Ba2AgAsO6 (I4/m)

This crystal was modelled from Ba2AgSbO6 (I4/m) by replacing Sb by As.

How was it computed?
Our DFT code relaxed the cell in HSE06, with our DFT code's soft PAW datasets, plane waves to 420 eV, Gaussian smearing of 0.1 eV. That geometry also served for r2SCAN+rVV10 (our DFT code). A copy was also relaxed with r2SCAN (our DFT code).

Computing times, on virtual CPUs of a shared AMD EPYC server
Method | k-points | One run
HSE06 (our DFT code) | 8×8×8 | 51 s on 8 CPUs
HSE06 (VASP) | 3×3×3 | not given
r2SCAN (our DFT code) | 8×8×8 | 96 s on 1 CPU
r2SCAN+rVV10 (our DFT code) | 8×8×8 | 91 s on 2 CPUs
HISS (our DFT code) | 3×3×3 | 44 s on 1 CPU
One run is the wall time to compute the 10-atom cell from scratch, at fixed geometry with those k-points, plus any analysis of its bands, orbitals and charges, which differs between methods. Semilocal runs correct the energies, forces and stresses of HSE06 (VASP) and HISS (our DFT code) for a coarse k-mesh, and a single run's time leaves them out.

What does the calculation predict?
Property | HSE06 | r2SCAN | r2SCAN+rVV10
Band gap (eV) | 1.66 | 0.59 | 0.76
Formation energy (eV/atom) | −1.573 | −1.793 | n/a
Volume per atom (Å³) | 13.55 | 13.67 | n/a
Harmonic-mean electron mass (m_e) | n/a | 2.318 | 2.467
Harmonic-mean hole mass (m_e) | n/a | n/a | 2.73
Highest TO phonon at Γ (cm⁻¹) | n/a | 665 | n/a

In HSE06 the gap is indirect. The hybrid HISS in our DFT code disagrees on the harmonic-mean hole mass, giving 1.58 m_e. N12 in the program VASP disagrees on the harmonic-mean electron mass, giving 1.692 m_e.

What is known of its stability?
At 0 K, PBEsol in our DFT code finds no imaginary vibration at the zone centre. The machine-learned potential SevenNet-l3i5 relaxes the crystal into a higher symmetry, or very nearly so.

Where are the atoms?
The crystal is tetragonal (I4/m). Its primitive cell in POSCAR format:
Ba2AgAsO6
1.0
-2.7415 2.7415 4.5069
2.7415 -2.7415 4.5069
2.7415 2.7415 -4.5069
O Ag As Ba
6 1 1 2
Direct
0.3052 0.3052 0
0.6948 0.6948 0
0.3016 0.2117 0.5133
0.6984 0.7883 0.4867
0.2117 0.6984 0.9102
0.7883 0.3016 0.0898
0 0 0
0.5 0.5 0
0.75 0.25 0.5
0.25 0.75 0.5